Orthorhombic InAl4P3As2 from first principles

The starting structure is that of AlP (F-43m), with 2/5 of the P replaced by As and 1/5 of the Al replaced by In in one ordered arrangement.

VASP relaxed the cell in PBEsol, with PBE PAW potentials (Al, P, As, In_d), a 450 eV cutoff, Gaussian smearing of 0.02 eV. That geometry also served for r2SCAN (VASP). A copy was also relaxed with the machine-learned potential MACE-MPA-0.

Computing times, on virtual CPUs of a shared server
Method | k-points | Work | Runs | Total CPU time
PBEsol (VASP) | 5×1×1 or 6×6×6 | 4 cells of 10 to 40 atoms, relaxed, some with phonons, elastic constants and permittivity | 74 | 12 h
r2SCAN (VASP) | 5×1×1 or 6×6×6 | 4 cells of 10 to 40 atoms, fixed geometry | 4 | 2.8 h
This crystal was computed as one of a series. A total includes any relaxation, mostly from another method's geometry, and further runs for band edges, spin states, other properties or references, whose cells and meshes can differ.

The formation energy's elemental references include orthorhombic P.

data_InAl4P3As2
_symmetry_space_group_name_H-M 'Imm2'
_symmetry_Int_Tables_number 44
_cell_length_a 3.979
_cell_length_b 3.989
_cell_length_c 28.141
_cell_angle_alpha 90
_cell_angle_beta 90
_cell_angle_gamma 90
loop_
_atom_site_label
_atom_site_fract_x
_atom_site_fract_y
_atom_site_fract_z
Al1 0 0 0.9971
Al2 0 0 0.3956
Al3 0 0 0.8014
Al4 0 0 0.2071
P1 0 0.5 0.3486
P2 0.5 0 0.2544
P3 0.5 0 0.0435
As1 0.5 0 0.4464
As2 0 0.5 0.1572
In1 0 0 0.5986

At 0 K, PBEsol finds no imaginary vibration at the zone centre.

Property | Method and value
Band gap (eV) | PBEsol gives 1.19, r2SCAN gives 1.63
Formation energy (eV/atom) | PBEsol gives −0.440, MACE-MPA-0 gives −0.495
Volume per atom (Å³) | PBEsol gives 22.33, MACE-MPA-0 gives 22.74
Bulk modulus (GPa) | PBEsol gives 77, MACE-MPA-0 gives 85

In PBEsol the gap is nearly direct; the valence edge is mainly As p and P p.